Relaxed structures: SrIn2O4

In SrIn2O4, every In atom was replaced by Al, Sc or Ga. Each began in the structure of SrIn2O4, and the atoms and the lattice relaxed within its symmetry.

SrIn2O4 (P21/m), relaxed in PBEsol (our DFT code):
{"group": "P2_1/m", "cell": {"a": 6.266, "b": 4.296, "c": 7.76, "beta": 101.14}, "sites": [["In", "2e", 0.1559, 0.25, 0.1193], ["In", "2e", 0.345, 0.75, 0.861], ["O", "2e", 0.037, 0.75, 0.6774], ["O", "2e", 0.1463, 0.75, 0.0782], ["O", "2e", 0.3618, 0.25, 0.9277], ["O", "2e", 0.4416, 0.25, 0.3289], ["Sr", "2e", 0.2341, 0.75, 0.4279]]}

SrIn2O4 (P21/m), relaxed in AM05 (SIESTA):
{"group": "P2_1/m", "cell": {"a": 6.296, "b": 4.344, "c": 7.816, "beta": 101.12}, "sites": [["In", "2e", 0.1559, 0.25, 0.1184], ["In", "2e", 0.3448, 0.75, 0.8603], ["O", "2e", 0.0357, 0.75, 0.6762], ["O", "2e", 0.147, 0.75, 0.0777], ["O", "2e", 0.3625, 0.25, 0.9278], ["O", "2e", 0.4409, 0.25, 0.3303], ["Sr", "2e", 0.2337, 0.75, 0.4258]]}

SrAl2O4 (P21/m), relaxed in PBEsol (our DFT code):
{"group": "P2_1/m", "cell": {"a": 5.623, "b": 3.838, "c": 7.316, "beta": 101.14}, "sites": [["Al", "2e", 0.1548, 0.25, 0.1064], ["Al", "2e", 0.3474, 0.75, 0.8765], ["O", "2e", 0.0454, 0.75, 0.7087], ["O", "2e", 0.143, 0.75, 0.0699], ["O", "2e", 0.359, 0.25, 0.9306], ["O", "2e", 0.4411, 0.25, 0.2944], ["Sr", "2e", 0.2302, 0.75, 0.4252]]}

SrAl2O4 (P21/m), relaxed in AM05 (SIESTA):
{"group": "P2_1/m", "cell": {"a": 5.639, "b": 3.863, "c": 7.348, "beta": 101.13}, "sites": [["Al", "2e", 0.1548, 0.25, 0.1057], ["Al", "2e", 0.3476, 0.75, 0.877], ["O", "2e", 0.0447, 0.75, 0.7086], ["O", "2e", 0.1434, 0.75, 0.0697], ["O", "2e", 0.3592, 0.25, 0.9301], ["O", "2e", 0.4405, 0.25, 0.2948], ["Sr", "2e", 0.2298, 0.75, 0.4239]]}

SrSc2O4 (P21/m), relaxed in r2SCAN (our DFT code):
{"group": "P2_1/m", "cell": {"a": 6.171, "b": 4.127, "c": 7.755, "beta": 101.58}, "sites": [["O", "2e", 0.0385, 0.75, 0.6883], ["O", "2e", 0.1443, 0.75, 0.0737], ["O", "2e", 0.3598, 0.25, 0.9317], ["O", "2e", 0.4452, 0.25, 0.3134], ["Sc", "2e", 0.1572, 0.25, 0.1149], ["Sc", "2e", 0.3444, 0.75, 0.8661], ["Sr", "2e", 0.2306, 0.75, 0.4286]]}

SrSc2O4 (P21/m), relaxed in AM05 (SIESTA):
{"group": "P2_1/m", "cell": {"a": 6.143, "b": 4.12, "c": 7.742, "beta": 101.58}, "sites": [["O", "2e", 0.0374, 0.75, 0.6881], ["O", "2e", 0.1447, 0.75, 0.074], ["O", "2e", 0.3601, 0.25, 0.9314], ["O", "2e", 0.4448, 0.25, 0.3135], ["Sc", "2e", 0.1575, 0.25, 0.1141], ["Sc", "2e", 0.3442, 0.75, 0.8658], ["Sr", "2e", 0.23, 0.75, 0.4273]]}

SrGa2O4 (P21/m), relaxed in r2SCAN (our DFT code):
{"group": "P2_1/m", "cell": {"a": 5.806, "b": 4.011, "c": 7.428, "beta": 101.31}, "sites": [["Ga", "2e", 0.1556, 0.25, 0.1087], ["Ga", "2e", 0.3465, 0.75, 0.8712], ["O", "2e", 0.0426, 0.75, 0.7003], ["O", "2e", 0.1439, 0.75, 0.0711], ["O", "2e", 0.36, 0.25, 0.9295], ["O", "2e", 0.4418, 0.25, 0.3038], ["Sr", "2e", 0.2296, 0.75, 0.4225]]}

SrGa2O4 (P21/m), relaxed in AM05 (SIESTA):
{"group": "P2_1/m", "cell": {"a": 5.83, "b": 4.072, "c": 7.44, "beta": 101.28}, "sites": [["Ga", "2e", 0.1559, 0.25, 0.1087], ["Ga", "2e", 0.3463, 0.75, 0.8694], ["O", "2e", 0.0403, 0.75, 0.6965], ["O", "2e", 0.1448, 0.75, 0.071], ["O", "2e", 0.361, 0.25, 0.9292], ["O", "2e", 0.4412, 0.25, 0.3083], ["Sr", "2e", 0.2291, 0.75, 0.4204]]}

SrGa2O4 (P21/m), held on the lattice of SrIn2O4, relaxed in PBEsol (our DFT code):
{"group": "P2_1/m", "cell": {"a": 6.266, "b": 4.296, "c": 7.76, "beta": 101.13}, "sites": [["Ga", "2e", 0.1497, 0.25, 0.1023], ["Ga", "2e", 0.3521, 0.75, 0.8764], ["O", "2e", 0.058, 0.75, 0.7128], ["O", "2e", 0.1375, 0.75, 0.0677], ["O", "2e", 0.365, 0.25, 0.9439], ["O", "2e", 0.4273, 0.25, 0.2973], ["Sr", "2e", 0.2306, 0.75, 0.4095]]}

SrGa2O4 (P21/m), held on the lattice of SrIn2O4, relaxed in r2SCAN (our DFT code):
{"group": "P2_1/m", "cell": {"a": 6.287, "b": 4.289, "c": 7.804, "beta": 101.19}, "sites": [["Ga", "2e", 0.1502, 0.25, 0.099], ["Ga", "2e", 0.3543, 0.75, 0.8753], ["O", "2e", 0.062, 0.75, 0.7146], ["O", "2e", 0.1351, 0.75, 0.0672], ["O", "2e", 0.3658, 0.25, 0.9434], ["O", "2e", 0.4243, 0.25, 0.2924], ["Sr", "2e", 0.226, 0.75, 0.4073]]}

SrGa2O4 (P21/m), held on the lattice of SrIn2O4, relaxed in AM05 (SIESTA):
{"group": "P2_1/m", "cell": {"a": 6.296, "b": 4.344, "c": 7.816, "beta": 101.12}, "sites": [["Ga", "2e", 0.1505, 0.25, 0.102], ["Ga", "2e", 0.3511, 0.75, 0.8757], ["O", "2e", 0.0567, 0.75, 0.7108], ["O", "2e", 0.138, 0.75, 0.0663], ["O", "2e", 0.3653, 0.25, 0.9438], ["O", "2e", 0.4262, 0.25, 0.2984], ["Sr", "2e", 0.2293, 0.75, 0.4076]]}
